Tetragonal NiSnO4 from first principles

NiSnO4 was built from PdSnO4 (I41md) by replacing Pd by Ni.

Method
The geometry is from r2SCAN (VASP, 520 eV cutoff) under symmetry constraints. Single-point runs followed with TPSS (VASP). Values from PBEsol (GPAW) and the machine-learned potential MACE-MPA-0 follow a separate relaxation.

Computing times, on virtual CPUs of a shared Intel Xeon server
Method | k-points | One run
r2SCAN (VASP) | 7×7×7 | not given
PBEsol (GPAW) | 7×7×7 | 3.1 min on 8 CPUs
TPSS (VASP) | 7×7×7 | not given
MS0 (VASP) | 7×7×7 | not given
HSE06 (VASP) | 6×6×6 | not given
HSE12 (VASP) | 6×6×6 | not given
MACE-MPA-0 | n/a | under 1 s on 1 CPU
PBEsol+DMFT (w2dynamics) | 8×8×8 | not given
One run is the wall time to compute the 12-atom cell from scratch, at fixed geometry with those k-points, plus any analysis of its bands, orbitals and charges, which differs between methods. HSE06 (VASP) takes its exact exchange from every second k-point along each axis. HSE12 (VASP) takes its exact exchange from every second k-point along each axis. DMFT's k-points and times are for primitive cells, which can have fewer atoms, and one run covers its bands and all the iterations of its loop.

The properties listed below are for a state with no moment on Ni. The density of states is a broadened average over interpolated bands, and can be 20% or more from the value at the Fermi level itself.

Structure
The crystal is tetragonal (I41md). Its primitive cell in fractional coordinates:
a, b, c = 5.468, 5.468, 5.468 Å; α, β, γ = 108.18°, 108.18°, 112.08°
O 0.0658 0.7624 0.3034
O 0.5124 0.709 0.1966
O 0.459 0.7624 0.6966
O 0.5124 0.3158 0.8034
O 0.5399 0.2286 0.3113
O 0.9786 0.1673 0.1887
O 0.9173 0.2286 0.6887
O 0.9786 0.7899 0.8113
Ni 0.7525 0.7525 0
Ni 0.5025 0.0025 0.5
Sn 0.2445 0.2445 0
Sn 0.9945 0.4945 0.5

Properties
Property | Method and value
Formation energy (eV/atom) | r2SCAN gives −1.233, PBEsol gives −1.083
Volume per atom (Å³) | r2SCAN gives 10.47, PBEsol gives 10.45, MACE-MPA-0 gives 11.45
Bulk modulus (GPa) | MACE-MPA-0 gives 123
Density of states within 0.4 eV of E_F (states/eV per atom) | r2SCAN gives 0.25, PBEsol gives 0.57, TPSS gives 0.40

It has no band gap in r2SCAN, and the states at the Fermi level are mainly O p and Ni d. Local-orbital AM05 in the program SIESTA disagrees on the density of states within 0.4 eV of E_F, giving 0.74 states/eV per atom. Dynamical mean-field theory (PBEsol+DMFT in w2dynamics; U = 8.9 eV and J = 0.93 eV on Ni d; a static U of 8 eV on O p) describes the paramagnet at 600 K. Such results depend on U and J, and a gap is typically 0.6 eV off. The paramagnet is an insulator, whose states are 43% Ni d just below the gap and 49% just above. It has a gap of about 1.0 eV and no large unscreened d moment.

Stability
At 0 K, MACE-MPA-0 finds no imaginary vibration at the zone centre.